Relaxed structures: PtPdNi2

One point defect at a time was put into PtPdNi2: Pt vacancy; Pd-on-Pt antisite; H interstitial. The perfect cell has 32 atoms. Its lattice was held, and the atoms relaxed.

A neutral Pt vacancy in PtPdNi2 (Pmmm), 32-atom cell, spin-polarized, relaxed in PBE:
{"group": "Fmmm", "cell": {"a": 10.846, "b": 10.859, "c": 14.497}, "sites": [["Ni", "32p", 0.1191, 0.1217, 0.1224], ["Ni", "32p", 0.1234, 0.1255, 0.3755], ["Pd", "8d", 0.25, 0, 0.25], ["Pd", "8e", 0.25, 0.25, 0], ["Pd", "8f", 0.25, 0.25, 0.25], ["Pd", "8g", 0.2439, 0, 0], ["Pt", "4b", 0, 0, 0.5], ["Pt", "8c", 0, 0.25, 0.25], ["Pt", "8h", 0, 0.2458, 0], ["Pt", "8i", 0, 0, 0.2495]]}

A neutral Pd-on-Pt antisite in PtPdNi2 (Pmmm), 32-atom cell, spin-polarized, relaxed in PBE:
{"group": "Fmmm", "cell": {"a": 10.846, "b": 10.859, "c": 14.497}, "sites": [["Ni", "32p", 0.1229, 0.1249, 0.3748], ["Ni", "32p", 0.1233, 0.1257, 0.1249], ["Pd", "4a", 0, 0, 0], ["Pd", "8d", 0.25, 0, 0.25], ["Pd", "8e", 0.25, 0.25, 0], ["Pd", "8f", 0.25, 0.25, 0.25], ["Pd", "8g", 0.2499, 0, 0], ["Pt", "4b", 0, 0, 0.5], ["Pt", "8c", 0, 0.25, 0.25], ["Pt", "8h", 0, 0.2498, 0.5], ["Pt", "8i", 0, 0, 0.2488]]}

A neutral H interstitial in PtPdNi2 (Pmmm), 32-atom cell, spin-polarized, relaxed in PBE:
{"group": "Fmmm", "cell": {"a": 10.846, "b": 10.859, "c": 14.497}, "sites": [["H", "4a", 0, 0, 0], ["Ni", "16o", 0.1265, 0.1241, 0.5], ["Ni", "16o", 0.1278, 0.1252, 0], ["Ni", "32p", 0.1281, 0.1264, 0.2501], ["Pd", "8i", 0, 0, 0.1291], ["Pd", "8i", 0, 0, 0.3738], ["Pd", "16m", 0, 0.2492, 0.3747], ["Pt", "16j", 0.25, 0.25, 0.1241], ["Pt", "16n", 0.2489, 0, 0.3743]]}
